Monoclinic AuBi2S3Cl from first principles

This crystal was derived from AgBi2S3Cl (P21/m) by replacing Ag by Au.

We optimised the atoms and lattice with plane-wave PBEsol in VASP, keeping the symmetry. We then ran the hybrid HSE03 (VASP) on the result. For comparison we relaxed it with the machine-learned potential MACE-MPA-0.

Computing times, on virtual CPUs of a shared Intel Xeon server
Method | k-points | One run
PBEsol (VASP) | 3×6×2 | 5.6 min on 1 CPU
r2SCAN+D4 (VASP) | 3×6×2 | 7.5 min on 4 CPUs
HSE03 (VASP) | 2×3×1 | 79 s on 16 CPUs
MACE-MPA-0 | n/a | under 1 s on 1 CPU
One run is the wall time to compute the 14-atom cell from scratch, at fixed geometry with those k-points, plus any analysis of its bands, orbitals and charges, which differs between methods.

The cell's proportions changed by 56% as it relaxed. Spin-orbit coupling is left out of the properties listed below, though the crystal holds Bi. The formation energy's elemental references include the S8 molecule.

The crystal is monoclinic (P21/m). Its primitive cell in POSCAR format:
AuBi2S3Cl
1.0
9.9638 0 0.4814
0 4.0048 0
-2.3913 0 8.7171
S Cl Au Bi
6 2 2 4
Direct
0.0117 0.75 0.1866
0.3634 0.25 0.3918
0.6366 0.75 0.6082
0.9883 0.25 0.8134
0.7421 0.25 0.3316
0.2579 0.75 0.6684
0.6304 0.75 0.9724
0.3696 0.25 0.0276
0.0975 0.75 0.4442
0.9025 0.25 0.5558
0.5304 0.75 0.3217
0.4696 0.25 0.6783
0.8348 0.25 0.0823
0.1652 0.75 0.9177

At 0 K, MACE-MPA-0 finds no imaginary vibration in a supercell of 56 atoms.

Property | Method and value
Band gap (eV) | PBEsol gives 0.75, HSE03 gives 1.34
Formation energy (eV/atom) | PBEsol gives −0.422, MACE-MPA-0 gives −0.446
Volume per atom (Å³) | PBEsol gives 25.17, MACE-MPA-0 gives 27.18
Bulk modulus (GPa) | MACE-MPA-0 gives 24
Harmonic-mean electron mass (m_e) | PBEsol gives 0.516
Harmonic-mean hole mass (m_e) | PBEsol gives 0.42

In PBEsol the gap is indirect; the valence edge is mainly S p and Au d.